Computed properties of PdAu4Ag4 (I4/mmm)

The starting structure is a calculated one from the Alexandria database (agm006049264).

How was it computed?
r2SCAN: meta-GGA DFT (our DFT code), gave the structure
PBEsol: plane-wave DFT (our DFT code), relaxed for itself
PET-MAD-S 1.6: machine-learned potential, relaxed for itself
r2SCAN+D3(BJ): meta-GGA DFT (our DFT code), relaxed for itself

Computing times, on virtual CPUs of a shared AMD EPYC server
Method | k-points | One run
r2SCAN (our DFT code) | 8×8×8 | 70 s on 1 CPU
r2SCAN (VASP) | 8×8×8 | not given
PBEsol (our DFT code) | 8×8×8 | 40 s on 1 CPU
r2SCAN+D3(BJ) (our DFT code) | 8×8×8 | 52 s on 1 CPU
HSE06 (our DFT code) | 8×8×8 | 43 s on 16 CPUs
HSEsol (our DFT code) | 8×8×8 | 47 s on 16 CPUs
PET-MAD-S 1.6 | n/a | under 1 s on 1 CPU
One run is the wall time to compute the 9-atom cell from scratch, at fixed geometry with those k-points, plus any analysis of its bands, orbitals and charges, which differs between methods.

The density of states is a broadened average over interpolated bands, and can be 20% or more from the value at the Fermi level itself.

What does the calculation predict?
Property | Method and value
Formation energy (eV/atom) | r2SCAN gives −0.099, PBEsol gives −0.079, PET-MAD-S 1.6 gives −0.075, r2SCAN+D3(BJ) gives −0.099
Volume per atom (Å³) | r2SCAN gives 17.04, PBEsol gives 16.49, PET-MAD-S 1.6 gives 17.30, r2SCAN+D3(BJ) gives 16.69
Bulk modulus (GPa) | PBEsol gives 152, PET-MAD-S 1.6 gives 109
Density of states at E_F (states/eV per atom) | r2SCAN gives 0.24, PBEsol gives 0.25, r2SCAN+D3(BJ) gives 0.23
Shear modulus (GPa) | PBEsol gives 42, PET-MAD-S 1.6 gives 29
Debye temperature from elasticity (K) | PBEsol gives 223, PET-MAD-S 1.6 gives 187
Highest phonon at Γ (cm⁻¹) | PBEsol gives 160, PET-MAD-S 1.6 gives 140

It has no band gap in r2SCAN. It has none in HSE06 or HSEsol either.

What is known of its stability?
At 0 K, PBEsol finds no imaginary vibration at the zone centre.

Where are the atoms?
Tetragonal, I4/mmm (No. 139), with a = 8.706 Å, c = 4.048 Å
Pd 2a (0, 0, 0)
Ag 8i (0, 0.332, 0)
Au 8h (0.335, 0.335, 0)